Relaxed structures: InSbSe2Te

In a sheet of InSbSe2Te, a fraction x of the Se atoms was replaced by S. Every composition used one cell of 15 atoms with 6 of these sites, and the atoms and the in-plane lattice relaxed.

A sheet of In3Sb3Se4S2Te3, relaxed in PBEsol (GPAW) (doubtful: the result may have an error that comes from the set-up or the analysis):
15
Lattice="0.0274 6.9337 0 -6.0459 -3.4906 0 0 0 19.6506" pbc="T T F"
Te -6.027 -3.48 6.502
Te -3.996 0.025 6.514
Te -1.949 3.46 6.514
Sb -5.989 -1.188 8.291
Sb -2.028 -1.171 8.318
Sb -3.996 2.341 8.291
S -3.948 -2.279 10.047
Se -6.002 1.156 10.098
Se -1.972 1.158 10.098
In -4.025 -0.092 11.83
In -2.065 3.494 11.83
In -0.092 -0.053 11.916
S -2.076 -1.199 13.035
Se -4.038 2.269 13.132
Se -0.027 2.302 13.132

A sheet of InSbSeSTe, relaxed in PBEsol (GPAW):
15
Lattice="0.0064 6.9156 0 -5.9859 -3.4634 0 0 0 19.6234" pbc="T T F"
Te -3.977 0.014 6.491
Te -1.963 3.44 6.493
Te -0.003 6.897 6.491
Sb -5.948 -1.179 8.274
Sb -3.981 2.333 8.299
Sb -2.013 5.741 8.299
Se -5.971 1.142 10.094
Se -1.984 1.144 10.094
S -3.96 4.593 10.064
In -2.069 3.501 11.846
In -3.966 0.003 11.867
In -5.974 3.429 11.867
S -2.009 -1.151 13.01
S -3.996 2.312 13.01
Se -0.015 2.315 13.137

A sheet of In3Sb3SeS5Te3, relaxed in PBEsol (GPAW):
15
Lattice="0 6.8517 0 -5.9337 -3.4258 0 0 0 19.5419" pbc="T T F"
Te -3.976 0.012 6.48
Te -1.958 3.437 6.48
Te 0 6.828 6.48
Sb -2.008 -1.125 8.292
Sb 0 2.25 8.292
Sb -3.926 2.301 8.292
S -3.956 -2.284 10.046
S -1.978 1.142 10.046
Se 0 4.568 10.064
In -3.931 -0.014 11.798
In 0 0.029 11.798
In -2.003 3.412 11.798
S -3.958 2.283 12.944
S 0 2.286 12.944
S -1.976 5.709 12.944

A sheet of InSbS2Te, relaxed in PBEsol (GPAW):
15
Lattice="0 6.8252 0 -5.9108 -3.4126 0 0 0 19.4876" pbc="T T F"
Te -3.941 0 6.488
Te 0 0 6.488
Te -1.97 3.413 6.488
Sb -1.97 -1.138 8.305
Sb -3.941 2.275 8.305
Sb 0 2.275 8.305
S -3.941 -2.275 10.02
S -1.97 1.138 10.02
S 0 4.55 10.02
In -3.941 0 11.73
In 0 0 11.73
In -1.97 3.413 11.73
S -1.97 -1.138 12.88
S -3.941 2.275 12.88
S 0 2.275 12.88
